Relaxed structures: InGa3S4

In InGa3S4, one S atom in 16 (site 2 of 4) was replaced by Cl or As. All runs used one cell of 32 atoms, in which the atoms and the lattice relaxed.

InGa3S4 (P3m1), relaxed in PBE+D3(BJ) (GPAW):
{"group": "P3m1", "cell": {"a": 3.666, "c": 15.738}, "sites": [["Ga", "1a", 0, 0, 0.1708], ["Ga", "1a", 0, 0, 0.3269], ["Ga", "1c", "2/3", "1/3", 0.8381], ["In", "1c", "2/3", "1/3", 0.6718], ["S", "1a", 0, 0, 0.5889], ["S", "1a", 0, 0, 0.9063], ["S", "1c", "2/3", "1/3", 0.1027], ["S", "1c", "2/3", "1/3", 0.3947]]}

Cl substituting for S (site 2 of 4) in InGa3S4 (P3m1), 1 in 16, spin-polarized, relaxed in PBE+D3(BJ) (GPAW):
{"group": "P3m1", "cell": {"a": 7.295, "c": 15.964}, "sites": [["Cl", "1a", 0, 0, 0.4364], ["Ga", "1a", 0, 0, 0.6761], ["Ga", "1a", 0, 0, 0.83], ["Ga", "1b", "1/3", "2/3", 0.1591], ["Ga", "3d", 0.0007, 0.5003, 0.6766], ["Ga", "3d", 0.0009, 0.5005, 0.8304], ["Ga", "3d", 0.3363, 0.1681, 0.1585], ["In", "1b", "1/3", "2/3", 0.3229], ["In", "3d", 0.3261, 0.163, 0.3235], ["S", "1a", 0, 0, 0.0927], ["S", "1b", "1/3", "2/3", 0.6082], ["S", "1b", "1/3", "2/3", 0.8988], ["S", "3d", 0.0029, 0.5015, 0.0905], ["S", "3d", 0.3333, 0.1667, 0.8979], ["S", "3d", 0.3343, 0.1672, 0.6092], ["S", "3d", 0.5004, 0.0009, 0.4055]]}

As substituting for S (site 2 of 4) in InGa3S4 (P3m1), 1 in 16, spin-polarized, relaxed in PBE+D3(BJ) (GPAW):
{"group": "P3m1", "cell": {"a": 7.326, "c": 15.79}, "sites": [["As", "1a", 0, 0, 0.4305], ["Ga", "1a", 0, 0, 0.675], ["Ga", "1a", 0, 0, 0.8305], ["Ga", "1b", "1/3", "2/3", 0.1603], ["Ga", "3d", 0.0003, 0.5002, 0.8302], ["Ga", "3d", 0.0009, 0.5004, 0.6746], ["Ga", "3d", 0.334, 0.167, 0.1597], ["In", "1b", "1/3", "2/3", 0.3265], ["In", "3d", 0.3214, 0.1607, 0.3252], ["S", "1a", 0, 0, 0.0914], ["S", "1b", "1/3", "2/3", 0.6062], ["S", "1b", "1/3", "2/3", 0.8981], ["S", "3d", 0.0009, 0.5004, 0.0914], ["S", "3d", 0.3336, 0.1668, 0.8979], ["S", "3d", 0.3336, 0.1668, 0.6073], ["S", "3d", 0.5012, 0.0025, 0.4076]]}
